Relaxed structures: IrRh

Films of IrRh with (110) faces were cut to different thicknesses. Each has the bulk's composition, and bare surfaces. Indices refer to the conventional cell of the ordered crystal (Pmmn). On the cubic axes of the simpler crystal in which Rh and Ir aren't told apart, (110) is of the type {111}. The in-plane lattice was held at the bulk's, and all atoms relaxed.

The (110) surface of IrRh (Pmmn), 4.4 Å film, relaxed in r2SCAN:
8
Lattice="5.4059 0 0 0 4.6801 0 0 0 15.1959" pbc="T T F"
Rh 0.677 0.785 6.5
Rh 4.729 3.125 6.5
Ir 3.376 0.786 6.566
Ir 2.03 3.126 6.566
Ir 2.03 1.562 8.63
Ir 3.376 3.902 8.63
Rh 4.729 1.563 8.696
Rh 0.677 3.903 8.696

The (110) surface of IrRh (Pmmn), 4.4 Å film, relaxed in PBEsol:
8
Lattice="5.3801 0 0 0 4.6601 0 0 0 15.1959" pbc="T T F"
Rh 0.673 0.779 6.51
Rh 4.707 3.109 6.51
Ir 3.361 0.783 6.565
Ir 2.019 3.114 6.565
Ir 2.019 1.555 8.631
Ir 3.361 3.885 8.631
Rh 4.707 1.56 8.685
Rh 0.673 3.89 8.685

The (110) surface of IrRh (Pmmn), 6.6 Å film, relaxed in r2SCAN:
12
Lattice="5.4059 0 0 0 4.6801 0 0 0 17.3917" pbc="T T F"
Rh 0.69 0.814 6.526
Rh 4.716 3.154 6.526
Ir 3.355 0.778 6.573
Ir 2.051 3.118 6.573
Ir 2.016 1.565 8.696
Rh 4.74 1.565 8.696
Rh 0.666 3.905 8.696
Ir 3.39 3.905 8.696
Ir 2.051 0.013 10.819
Ir 3.355 2.353 10.819
Rh 0.69 2.317 10.866
Rh 4.716 4.657 10.866

The (110) surface of IrRh (Pmmn), 6.6 Å film, relaxed in PBEsol:
12
Lattice="5.3801 0 0 0 4.6601 0 0 0 17.3917" pbc="T T F"
Rh 0.683 0.805 6.535
Rh 4.697 3.135 6.535
Ir 3.345 0.777 6.578
Ir 2.036 3.107 6.578
Ir 2.007 1.559 8.696
Rh 4.717 1.559 8.696
Rh 0.663 3.889 8.696
Ir 3.373 3.889 8.696
Ir 2.036 0.011 10.814
Ir 3.345 2.341 10.814
Rh 0.683 2.313 10.856
Rh 4.697 4.643 10.856

The (110) surface of IrRh (Pmmn), 8.8 Å film, relaxed in r2SCAN:
16
Lattice="5.4059 0 0 0 4.6801 0 0 0 19.5876" pbc="T T F"
Rh 0.682 0.787 6.51
Rh 4.724 3.127 6.51
Ir 3.368 0.788 6.561
Ir 2.038 3.128 6.561
Ir 2.032 1.565 8.703
Rh 4.732 1.571 8.712
Rh 0.674 3.911 8.712
Ir 3.373 3.905 8.703
Ir 2.032 0.008 10.885
Rh 4.732 0.003 10.876
Rh 0.674 2.343 10.876
Ir 3.373 2.348 10.885
Ir 3.368 0.786 13.027
Ir 2.038 3.126 13.027
Rh 0.682 0.787 13.078
Rh 4.724 3.127 13.078

The (110) surface of IrRh (Pmmn), 8.8 Å film, relaxed in PBEsol:
16
Lattice="5.3801 0 0 0 4.6601 0 0 0 19.5876" pbc="T T F"
Rh 0.677 0.783 6.528
Rh 4.703 3.113 6.528
Ir 3.354 0.786 6.569
Ir 2.026 3.116 6.569
Ir 2.021 1.561 8.706
Rh 4.71 1.563 8.712
Rh 0.67 3.893 8.712
Ir 3.359 3.891 8.706
Ir 2.021 0.006 10.881
Rh 4.71 0.004 10.876
Rh 0.67 2.334 10.876
Ir 3.359 2.336 10.881
Ir 3.354 0.781 13.018
Ir 2.026 3.111 13.018
Rh 0.677 0.784 13.06
Rh 4.703 3.114 13.06
